Relaxed structures: Ti8C5

In Ti8C5, one C atom in 10 (site 2 of 3) was replaced by B, N or O. All runs used one cell of 26 atoms, in which the atoms and the lattice relaxed.

B substituting for C (site 2 of 3) in Ti8C5 (R-3m), 1 in 10, relaxed in r2SCAN:
{"group": "R-3m", "cell": {"a": 6.156, "c": 29.745}, "sites": [["B", "3a", 0, 0, 0], ["C", "3b", 0, 0, 0.5], ["C", "6c", 0, 0, 0.2495], ["C", "9d", 0, 0.5, 0.5], ["C", "9e", 0, 0.5, 0], ["Ti", "6c", 0, 0, 0.1276], ["Ti", "6c", 0, 0, 0.3719], ["Ti", "18h", 0.0094, 0.5047, 0.8725], ["Ti", "18h", 0.0162, 0.5081, 0.3735]]}

N substituting for C (site 2 of 3) in Ti8C5 (R-3m), 1 in 10, relaxed in r2SCAN:
{"group": "R-3m", "cell": {"a": 6.1, "c": 29.693}, "sites": [["C", "3a", 0, 0, 0], ["C", "6c", 0, 0, 0.2497], ["C", "9d", 0, 0.5, 0.5], ["C", "9e", 0, 0.5, 0], ["N", "3b", 0, 0, 0.5], ["Ti", "6c", 0, 0, 0.1279], ["Ti", "6c", 0, 0, 0.3719], ["Ti", "18h", 0.0076, 0.5038, 0.8726], ["Ti", "18h", 0.0091, 0.5046, 0.3729]]}

O substituting for C (site 2 of 3) in Ti8C5 (R-3m), 1 in 10, relaxed in r2SCAN:
{"group": "R-3m", "cell": {"a": 6.1, "c": 29.72}, "sites": [["C", "3b", 0, 0, 0.5], ["C", "6c", 0, 0, 0.2503], ["C", "9d", 0, 0.5, 0.5], ["C", "9e", 0, 0.5, 0], ["O", "3a", 0, 0, 0], ["Ti", "6c", 0, 0, 0.1282], ["Ti", "6c", 0, 0, 0.3721], ["Ti", "18h", 0.0093, 0.5046, 0.8728], ["Ti", "18h", 0.0124, 0.5062, 0.3731]]}

O substituting for C (site 2 of 3) in Ti8C5 (R-3m), 1 in 10, relaxed in PBEsol:
{"group": "R-3m", "cell": {"a": 6.054, "c": 29.47}, "sites": [["C", "3b", 0, 0, 0.5], ["C", "6c", 0, 0, 0.2503], ["C", "9d", 0, 0.5, 0.5], ["C", "9e", 0, 0.5, 0], ["O", "3a", 0, 0, 0], ["Ti", "6c", 0, 0, 0.1279], ["Ti", "6c", 0, 0, 0.3725], ["Ti", "18h", 0.009, 0.5045, 0.873], ["Ti", "18h", 0.0115, 0.5057, 0.373]]}
